KHCl2 (P21/m)

KHCl2 was derived from TlHCl2 (P21/m) by replacing Tl by K.

We optimised the atoms and lattice with plane-wave rev-vdW-DF2 in VASP, keeping the symmetry. We then ran the hybrid HSE06 (VASP) and the hybrid DD-RSH-CAM (VASP) on the result. For comparison we relaxed it with r2SCAN+rVV10 (VASP).

Computing times, on virtual CPUs of a shared Intel Xeon server
Method | k-points | One run
rev-vdW-DF2 (VASP) | 6×6×3 | 2.2 min on 2 CPUs
r2SCAN+rVV10 (VASP) | 6×6×3 | 3.8 min on 2 CPUs
HSE06 (VASP) | 4×3×2 | 4.2 min on 2 CPUs
DD-RSH-CAM (VASP) | 4×3×2 | 5.2 min on 2 CPUs
RPA@r2SCAN (VASP) | n/a | 78 min on 16 CPUs
HSE06+BSE (VASP) | 5×5×2 | 14 min on 16 CPUs
One run is the wall time to compute the 8-atom cell from scratch, at fixed geometry with those k-points, plus any analysis of its bands, orbitals and charges, which differs between methods. One run of DD-RSH-CAM (VASP) leaves out the run for its permittivity. The time of a method with +BSE in its name includes its semilocal bands and screening, but not the run whose gap it borrows. The RPA's time for a cell covers about twenty starts of its program, on the primitive cell and several k-meshes, which count as one run.

DD-RSH-CAM is a range-separated dielectric-dependent hybrid on PBE, with full exact exchange at short range and a share 1/ε∞ at long range. Its range is here the published mean, and isn't fitted. By the cell's electronic permittivity in PBEsol, 1/ε∞ is 41.8%.

Property | rev-vdW-DF2 | HSE06 | r2SCAN+rVV10 | DD-RSH-CAM
Band gap (eV) | 5.16 | 6.74 | 5.98 | 9.17
Formation energy (eV/atom) | −1.340 | n/a | −1.443 | n/a
Volume per atom (Å³) | 25.26 | n/a | 24.71 | n/a
Bulk modulus (GPa) | 10 | n/a | 10 | n/a
Harmonic-mean electron mass (m_e) | 0.455 | n/a | 0.458 | n/a
Harmonic-mean hole mass (m_e) | 2.12 | n/a | 2.14 | n/a

In rev-vdW-DF2 the gap is direct; the valence edge is mainly Cl p; the conduction edge is mainly Cl s and K s. BEEF-vdW in the program VASP disagrees on the volume per atom, giving 28.52 Å³. LDA in the program GPAW has no result, as its relaxation didn't settle in 14 steps. LDA in the program Quantum ESPRESSO has no result, as it relaxes the crystal to another structure. Excitons were added by the Bethe-Salpeter equation (HSE06+BSE, in VASP), on r2SCAN bands moved rigidly to the gap of HSE06. In tests, such excitons' binding energies lay 10 to 90% above those of published calculations. The ions are held still. In a polar crystal their screening weakens the real binding, at times severalfold if it is well under 1 eV. The equation's k-mesh and limited bands can put its refractive index 5% off, or 10% near the absorption edge. HSE06's gap is often 1 to 3 eV too narrow in a wide-gap crystal, and about 1 eV in a thin film, which puts the excitons too low by as much, and an index up to 15% too high. In HSE06+BSE, the lowest direct exciton's binding energy is 1.64 eV, the lowest bright exciton's energy is 5.12 eV and the mean refractive index at 589 nm is 1.71. The binding energy counts from the smallest direct gap, and that exciton is dark or weak.

At 0 K, rev-vdW-DF2 finds no imaginary vibration at the zone centre. The RPA's numerical error is about 5 meV per atom in a crystal with a clear gap and 15 in one without, or at times three times that, so it doesn't resolve smaller differences. In RPA@r2SCAN (VASP), at the rev-vdW-DF2 geometry and so with some strain energy, this crystal's formation energy from the elements is −1.379 eV/atom.

The crystal is monoclinic (P21/m). Its primitive cell in extended XYZ format, in Å:
8
Lattice="4.6051 0 -0.3712 0 4.3288 0 -2.4341 0 10.3316" pbc="T T T"
H -0.598 3.247 8.322
H 2.769 1.082 1.638
Cl -1.454 3.247 9.361
Cl 3.625 1.082 0.599
Cl 0.099 3.247 6.453
Cl 2.072 1.082 3.507
K -0.184 3.247 3.342
K 2.355 1.082 6.618